Hexagonal LiGaAl from first principles

LiGaAl was built from LiGaGe (P63mc) by replacing Ge by Al.

How was it computed?
PBEsol: plane-wave DFT, gave the structure
PET-OMAD-S: machine-learned potential, relaxed for itself

Computing times, on virtual CPUs of a shared Intel Xeon (Granite Rapids) server
Method | k-points | One run
PBEsol | 10×10×5 | 15 s on 1 CPU
r2SCAN | 10×10×5 | 15 s on 1 CPU
PET-OMAD-S | n/a | under 1 s on 1 CPU
One run is the wall time to compute the 6-atom cell from scratch, at fixed geometry with those k-points, plus any analysis of its bands, orbitals and charges, which differs between methods.

PBEsol: This metal's phonons change too much with the k-mesh or smearing to give. The plasma energy is the unscreened one, from the bands' slopes on the Fermi surface, which was sampled on a fine grid of its own, and not on the k-mesh. It is not the plasmon's energy, which is shifted by transitions between bands. Among metals that have been measured, Drude fits to optical data mostly come within 10% of such values for simple and noble metals. They are up to about 40% lower for transition metals and their compounds, and lower still for strongly correlated ones. The mean over directions is a root mean square, and can be far from the value in any one direction: here the values in the basal plane and along c differ by a factor of up to 1.8. The product ρλ of resistivity and mean free path follows from the Fermi surface alone, which was sampled on a fine grid of its own, and not on the k-mesh. It assumes one mean free path λ for all electrons, and gives neither ρ nor λ by itself. The smaller it is, the less resistivity a thin film's or wire's surfaces add. As a guide to real films it is rough: among metals that have been measured, fits to resistivity against thickness match it for some, and are larger for most, at times tenfold. The mean over directions is a harmonic one, and can be far from the value in any one direction: here the values in the basal plane and along c differ by a factor of up to 2.3.

What does the calculation predict?
Property | PBEsol | PET-OMAD-S
Formation energy (eV/atom) | −0.157 | −0.178
Volume per atom (Å³) | 16.63 | 16.28
Drude plasma energy (mean over directions), in eV | 7.13 | n/a
Resistivity times mean free path, ρλ (mean over directions), in 10⁻¹⁶ Ω m² | 10.1 | n/a

It has no band gap in PBEsol, and the states at the Fermi level are mainly Ga p and Al p.

What is known of its stability?
At 0 K, PBEsol finds it unstable, with imaginary vibration at the zone centre (down to 43i cm⁻¹).

Where are the atoms?
{"space_group": "P63/mmc (No. 194)", "abc_angstrom": [4.382, 4.382, 5.999], "angles": [90, 90, 120], "sites": [["Li", "2a", 0, 0, 0], ["Ga", "2d", 0.6667, 0.3333, 0.25], ["Al", "2c", 0.3333, 0.6667, 0.25]]}